Computed properties of Re2MoS5Te (P3m1)

This crystal was derived from W2MoS5Te (P3m1; itself made from WS2 by substitution) by replacing W by Re.

How was it computed?
We optimised the atoms and lattice with plane-wave rVV10 in our DFT code, keeping the symmetry. We then ran the hybrid HSE06+D3(BJ) (our DFT code) on the result. For comparison we relaxed it with r2SCAN+D3(BJ) (VASP).

Computing times, on virtual CPUs of a shared AMD EPYC server
Method | k-points | One run
rVV10 (our DFT code) | 11×11×2 | 88 s on 1 CPU
r2SCAN+D3(BJ) (VASP) | 11×11×2 | not given
HISS (our DFT code) | 6×6×1 | 2.7 min on 2 CPUs
HSE06+D3(BJ) (our DFT code) | 10×10×2 | 2.9 min on 8 CPUs
One run is the wall time to compute the 9-atom cell from scratch, at fixed geometry with those k-points, plus any analysis of its bands, orbitals and charges, which differs between methods.

A machine-learned potential finds that this structure, once disturbed, distorts and gains at least 20 meV per atom. The formation energy's elemental references include the S8 molecule. HSE06+D3(BJ) tends to make a metal's bands too wide and its moments too large, so a GGA is often nearer to measurement. The density of states is a broadened average over interpolated bands, and can be 20% or more from the value at the Fermi level itself. Bulk Re2MoS5Te was computed with parallel spins. At its relaxed geometry under rVV10, one antiparallel start ends within 15 meV per magnetic atom, so the true order is left open. The geometry comes from the rVV10 functional, which tends to make lattice constants too large, by up to about 3%.

Where are the atoms?
The crystal is trigonal (P3m1). Its primitive cell in POSCAR format:
Re2MoS5Te
1.0
3.2716 0 0
-1.6358 2.8333 0
0 0 18.9724
S Mo Te Re
5 1 1 2
Direct
0 0 0.569
0.6667 0.3333 0.9313
0.6667 0.3333 0.0908
0.3333 0.6667 0.2472
0.3333 0.6667 0.4114
0.6667 0.3333 0.3292
0 0 0.7574
0 0 0.0118
0.3333 0.6667 0.6458

What does the calculation predict?
Formation energy (eV/atom): rVV10 gives −0.443
Spin moment per atom (μB): rVV10 gives 0.05, HSE06+D3(BJ) gives 0.14, r2SCAN+D3(BJ) gives 0.11
Volume per atom (Å³): rVV10 gives 19.54
Density of states at E_F (states/eV per atom): rVV10 gives 0.55, HSE06+D3(BJ) gives 0.33, r2SCAN+D3(BJ) gives 0.42

It has no band gap in rVV10, and the states at the Fermi level are mainly Re d. It has none in HSE06+D3(BJ) either.